Computed properties of Ge7Si3 (R3m)

The starting structure is that of Ge (Fd-3m), with 3/10 of the Ge replaced by Si in one ordered arrangement.

Method
We optimised the atoms and lattice with plane-wave PBE in GPAW, keeping the symmetry. We then ran the hybrid HSE06 (VASP) on the result. For comparison we relaxed it with the machine-learned potential PET-OMat-S and PBEsol (VASP).

Computing times, on virtual CPUs of a shared server
Method | k-points | One run
PBE (GPAW) | 8×8×2 | 86 s on 2 CPUs
PBEsol (VASP) | 8×8×2 | not given
HSE06 (VASP) | 4×4×1 | not given
PET-OMat-S | n/a | under 1 s on 1 CPU
One run is the wall time to compute the 10-atom cell from scratch, at fixed geometry with those k-points, plus any analysis of its bands, orbitals and charges, which differs between methods.

Structure
{"space_group": "R3m (No. 160, hexagonal axes)", "abc_angstrom": [4.012, 4.012, 49.094], "angles": [90, 90, 120], "sites": [["Si", "3a", 0, 0, 0.6488], ["Si", "3a", 0, 0, 0.2497], ["Si", "3a", 0, 0, 0.2015], ["Ge", "3a", 0, 0, 0.9983], ["Ge", "3a", 0, 0, 0.5993], ["Ge", "3a", 0, 0, 0.8521], ["Ge", "3a", 0, 0, 0.8012], ["Ge", "3a", 0, 0, 0.4505], ["Ge", "3a", 0, 0, 0.3998], ["Ge", "3a", 0, 0, 0.0491]]}

Properties
Band gap (eV): PBE gives 0.38, HSE06 gives 1.04, PBEsol gives 0.40
Formation energy (eV/atom): PBE gives 0.021, PET-OMat-S gives 0.016, PBEsol gives 0.018
Volume per atom (Å³): PBE gives 22.81, PET-OMat-S gives 22.71, PBEsol gives 22.12
Bulk modulus (GPa): PET-OMat-S gives 65
Harmonic-mean hole mass (m_e): PBE gives 0.07

In PBE the valence edge is mainly Ge p.

Stability
At 0 K, PET-OMat-S finds no imaginary vibration in a supercell of 40 atoms. In PBE it is unstable against its elements.